Computed properties of Zr3TiNb2C5N (Pm)

This crystal was modelled from Zr3TiNb2N6 (Pm; itself made from ZrN by substitution) by replacing 83.3% of the N by C in an ordered pattern.

Structure relaxed by PBE in the program Quantum ESPRESSO. Relaxed separately: the machine-learned potential MACE-MPA-0.

Computing times, on virtual CPUs of a shared server
Method | k-points | One run
PBE (Quantum ESPRESSO) | 6×9×4 | 2 min on 8 CPUs
r2SCAN (VASP) | 6×9×4 | not given
MACE-MPA-0 | n/a | under 1 s on 1 CPU
One run is the wall time to compute the 12-atom cell from scratch, at fixed geometry with those k-points, plus any analysis of its bands, orbitals and charges, which differs between methods.

The density of states is a broadened average over interpolated bands, and can be 20% or more from the value at the Fermi level itself. The formation energy's elemental references include diamond-cubic C.

The crystal is monoclinic (Pm). Its primitive cell in fractional coordinates:
a, b, c = 5.592, 3.219, 7.9 Å; α, β, γ = 90°, 90.17°, 90°
C 0.0078 0 0.0106
C 0.4937 0.5 0.0086
C 0.3244 0 0.3346
C 0.1659 0.5 0.6551
C 0.6658 0 0.6557
N 0.8417 0.5 0.3361
Ti 0.1719 0.5 0.1663
Zr 0.6691 0 0.1719
Zr 0.835 0.5 0.8323
Zr 0.3328 0 0.832
Nb 0.0021 0 0.4976
Nb 0.4898 0.5 0.4992

Property | Method and value
Formation energy (eV/atom) | PBE gives −0.926, MACE-MPA-0 gives −0.896
Volume per atom (Å³) | PBE gives 11.85, MACE-MPA-0 gives 12.01
Bulk modulus (GPa) | MACE-MPA-0 gives 270
Density of states within 0.4 eV of E_F (states/eV per atom) | PBE gives 0.30

It has no band gap in PBE.

At 0 K, MACE-MPA-0 finds no imaginary vibration in a supercell of 24 atoms.